Relaxed structures: ZrGeO4

Shear strain was applied to ZrGeO4 between [100] and [001]. The strain is the decrease of the right angle between them, in hundredths of a radian. Only the atoms relaxed in the strained cells.

ZrGeO4 (I41/a), relaxed in HSE06 (VASP):
{"group": "I4_1/a", "origin": 2, "cell": {"a": 4.863, "c": 10.553}, "sites": [["Ge", "4a", 0, 0.25, 0.125], ["O", "16f", 0.1717, 0.4833, 0.7933], ["Zr", "4b", 0, 0.25, 0.625]]}

ZrGeO4 (I41/a), +2.25% shear strain between [100] and [001], relaxed in HSE06 (VASP):
{"group": "P-1", "cell": {"a": 4.863, "b": 4.863, "c": 6.252, "alpha": 111.71, "beta": 112.88, "gamma": 90.0}, "sites": [["Ge", "2i", 0.3717, 0.1238, 0.7501], ["O", "2i", 0.1212, 0.7776, 0.587], ["O", "2i", 0.1897, 0.3785, 0.9132], ["O", "2i", 0.2768, 0.9649, 0.0864], ["O", "2i", 0.4644, 0.3106, 0.5865], ["Zr", "2i", 0.1272, 0.3736, 0.25]]}

ZrGeO4 (I41/a), +2.25% shear strain between [100] and [001], relaxed in PBEsol (VASP):
{"group": "P-1", "cell": {"a": 4.869, "b": 4.869, "c": 6.247, "alpha": 111.76, "beta": 112.93, "gamma": 90.0}, "sites": [["Ge", "2i", 0.3716, 0.1235, 0.7501], ["O", "2i", 0.1177, 0.7758, 0.5843], ["O", "2i", 0.1907, 0.382, 0.9154], ["O", "2i", 0.2752, 0.966, 0.0839], ["O", "2i", 0.4659, 0.3096, 0.5844], ["Zr", "2i", 0.1272, 0.3739, 0.25]]}

ZrGeO4 (I41/a), +2.25% shear strain between [100] and [001], relaxed in r2SCAN (VASP):
{"group": "P-1", "cell": {"a": 4.879, "b": 4.879, "c": 6.274, "alpha": 111.71, "beta": 112.88, "gamma": 90.0}, "sites": [["Ge", "2i", 0.3718, 0.1237, 0.7501], ["O", "2i", 0.1205, 0.7773, 0.5867], ["O", "2i", 0.1899, 0.3794, 0.9134], ["O", "2i", 0.2765, 0.9654, 0.0861], ["O", "2i", 0.4651, 0.3105, 0.5863], ["Zr", "2i", 0.1272, 0.3737, 0.25]]}

ZrGeO4 (I41/a), +4.5% shear strain between [100] and [001], relaxed in HSE06 (VASP):
{"group": "P-1", "cell": {"a": 4.863, "b": 4.864, "c": 6.207, "alpha": 110.71, "beta": 113.06, "gamma": 90.0}, "sites": [["Ge", "2i", 0.3684, 0.1226, 0.7504], ["O", "2i", 0.1206, 0.7789, 0.5875], ["O", "2i", 0.1895, 0.3791, 0.9129], ["O", "2i", 0.2772, 0.9651, 0.0861], ["O", "2i", 0.4642, 0.3111, 0.5865], ["Zr", "2i", 0.1293, 0.3722, 0.2498]]}

ZrGeO4 (I41/a), +4.5% shear strain between [100] and [001], relaxed in PBEsol (VASP):
{"group": "P-1", "cell": {"a": 4.869, "b": 4.87, "c": 6.202, "alpha": 110.76, "beta": 113.11, "gamma": 90.0}, "sites": [["Ge", "2i", 0.3683, 0.122, 0.7505], ["O", "2i", 0.1171, 0.7766, 0.5843], ["O", "2i", 0.1906, 0.3826, 0.9151], ["O", "2i", 0.2753, 0.9662, 0.0833], ["O", "2i", 0.466, 0.31, 0.5848], ["Zr", "2i", 0.1294, 0.3728, 0.25]]}

ZrGeO4 (I41/a), +4.5% shear strain between [100] and [001], relaxed in r2SCAN (VASP):
{"group": "P-1", "cell": {"a": 4.879, "b": 4.88, "c": 6.229, "alpha": 110.7, "beta": 113.06, "gamma": 90.0}, "sites": [["Ge", "2i", 0.3685, 0.1225, 0.7505], ["O", "2i", 0.12, 0.7784, 0.587], ["O", "2i", 0.1898, 0.3799, 0.9132], ["O", "2i", 0.2768, 0.9655, 0.0858], ["O", "2i", 0.4649, 0.3109, 0.5864], ["Zr", "2i", 0.1294, 0.3724, 0.2499]]}

ZrGeO4 (I41/a), +6.75% shear strain between [100] and [001], relaxed in HSE06 (VASP):
{"group": "P-1", "cell": {"a": 4.863, "b": 4.866, "c": 6.162, "alpha": 109.7, "beta": 113.24, "gamma": 90.0}, "sites": [["Ge", "2i", 0.3651, 0.1215, 0.7509], ["O", "2i", 0.1199, 0.7804, 0.588], ["O", "2i", 0.1894, 0.3799, 0.9127], ["O", "2i", 0.2778, 0.9657, 0.0857], ["O", "2i", 0.4642, 0.3115, 0.5868], ["Zr", "2i", 0.1315, 0.3707, 0.2497]]}

ZrGeO4 (I41/a), +6.75% shear strain between [100] and [001], relaxed in PBEsol (VASP):
{"group": "P-1", "cell": {"a": 4.869, "b": 4.871, "c": 6.157, "alpha": 109.75, "beta": 113.29, "gamma": 90.0}, "sites": [["Ge", "2i", 0.3649, 0.1207, 0.7512], ["O", "2i", 0.1165, 0.7777, 0.5844], ["O", "2i", 0.1906, 0.3835, 0.9148], ["O", "2i", 0.2757, 0.9668, 0.0826], ["O", "2i", 0.4662, 0.3103, 0.5853], ["Zr", "2i", 0.1317, 0.3717, 0.25]]}

ZrGeO4 (I41/a), +6.75% shear strain between [100] and [001], relaxed in r2SCAN (VASP):
{"group": "P-1", "cell": {"a": 4.879, "b": 4.881, "c": 6.184, "alpha": 109.69, "beta": 113.23, "gamma": 90.0}, "sites": [["Ge", "2i", 0.3653, 0.1212, 0.751], ["O", "2i", 0.1193, 0.7797, 0.5874], ["O", "2i", 0.1899, 0.3809, 0.9129], ["O", "2i", 0.2772, 0.9661, 0.0852], ["O", "2i", 0.465, 0.3111, 0.5866], ["Zr", "2i", 0.1316, 0.371, 0.2498]]}
